Crystal record: Sc2TaNbAg4 (Pmm2)

This crystal was modelled from ScNbAg2 (Pmm2; itself made from NbRh by substitution) by making a 1 + 1 superlattice of Nb and Ta (001) planes (on the ordered crystal's own axes).

Method
Structure relaxed by r2SCAN in the program VASP. Relaxed separately: PBEsol (VASP) and the machine-learned potential PET-OMat-S.

Computing times, on virtual CPUs of a shared server
Method | k-points | One run
r2SCAN (VASP) | 13×8×4 | not given
r2SCAN (GPAW) | 13×8×4 | 6.4 min on 8 CPUs
PBEsol (VASP) | 13×8×4 | not given
MS2 (VASP) | 13×8×4 | not given
PET-OMat-S | n/a | under 1 s on 1 CPU
One run is the wall time to compute the 8-atom cell from scratch, at fixed geometry with those k-points, plus any analysis of its bands, orbitals and charges, which differs between methods.

The density of states is a broadened average over interpolated bands, and can be 20% or more from the value at the Fermi level itself. The k-mesh alone can make changes of about 3% in the density of states, so its trend here is hardly resolved.

Structure
The crystal is orthorhombic (Pmm2). Its primitive cell in POSCAR format:
Sc2TaNbAg4
1.0
2.9176 0 0
0 4.8188 0
0 0 10.3807
Sc Ta Nb Ag
2 1 1 4
Direct
0 0 0.4082
0 0 0.9071
0 0.5 0.093
0 0.5 0.5925
0.5 0.5 0.3338
0.5 0.5 0.837
0.5 0 0.1634
0.5 0 0.6649

Stability
At 0 K, PET-OMat-S finds no imaginary vibration in a supercell of 64 atoms.

Properties
Property | Method and value
Formation energy (eV/atom) | PBEsol gives 0.115, PET-OMat-S gives 0.133
Volume per atom (Å³) | r2SCAN gives 18.24, PBEsol gives 17.68, PET-OMat-S gives 18.59
Bulk modulus (GPa) | PET-OMat-S gives 107
Density of states within 0.4 eV of E_F (states/eV per atom) | r2SCAN gives 0.99, PBEsol gives 1.02

It has no band gap in r2SCAN.